Computed properties of ScCu7O12 (Im-3)

This crystal was derived from YCu7O12 (Im-3) by replacing Y by Sc.

The geometry is from r2SCAN (VASP, 520 eV cutoff) under symmetry constraints. Single-point runs followed with the hybrid HSE06 (VASP). Values from PBEsol (VASP) and the machine-learned potential MACE-MPA-0 follow a separate relaxation.

Computing times, on virtual CPUs of a shared Intel Xeon server
Method | k-points | One run
r2SCAN (VASP) | 6×6×6 | not given
r2SCAN (GPAW) | 6×6×6 | 17 min on 8 CPUs
PBEsol (VASP) | 6×6×6 | not given
HSE06 (VASP) | 6×6×6 | not given
MACE-MPA-0 | n/a | 1 s on 1 CPU
PBEsol+DMFT (w2dynamics) | 8×8×8 | not given
One run is the wall time to compute the 20-atom cell from scratch, at fixed geometry with those k-points, plus any analysis of its bands, orbitals and charges, which differs between methods. HSE06 (VASP) takes its exact exchange from every second k-point along each axis. DMFT's k-points and times are for primitive cells, which can have fewer atoms, and one run covers its bands and all the iterations of its loop.

HSE06 tends to make a metal's bands too wide and its moments too large, so a GGA is often nearer to measurement. The density of states is a broadened average over interpolated bands, and can be 20% or more from the value at the Fermi level itself.

Property | r2SCAN | HSE06 | PBEsol | MACE-MPA-0
Formation energy (eV/atom) | −0.961 | n/a | −0.866 | −0.917
Volume per atom (Å³) | 9.29 | n/a | 9.25 | 9.75
Bulk modulus (GPa) | n/a | n/a | n/a | 180
Density of states within 0.4 eV of E_F (states/eV per atom) | 0.37 | 0.21 | 0.43 | n/a

It has no band gap in r2SCAN, and the states at the Fermi level are mainly Cu d and O p. It has none in HSE06 either. Dynamical mean-field theory (PBEsol+DMFT in w2dynamics; U = 9.4 eV and J = 0.98 eV on Cu d; a static U of 8 eV on O p) describes the paramagnet at 600 K. Such results depend on U and J, and some true Mott insulators stay metals. The paramagnet is a Fermi liquid. It has a mass enhancement of 1.4 and no large unscreened d moment.

At 0 K, MACE-MPA-0 finds it unstable, with imaginary vibration at the zone centre (down to 98i cm⁻¹).

data_ScCu7O12
_symmetry_space_group_name_H-M 'Im-3'
_symmetry_Int_Tables_number 204
_cell_length_a 7.19
_cell_length_b 7.19
_cell_length_c 7.19
_cell_angle_alpha 90
_cell_angle_beta 90
_cell_angle_gamma 90
loop_
_atom_site_label
_atom_site_fract_x
_atom_site_fract_y
_atom_site_fract_z
O1 0 0.3027 0.1684
Cu1 0 0 0.5
Cu2 0.25 0.25 0.25
Sc1 0 0 0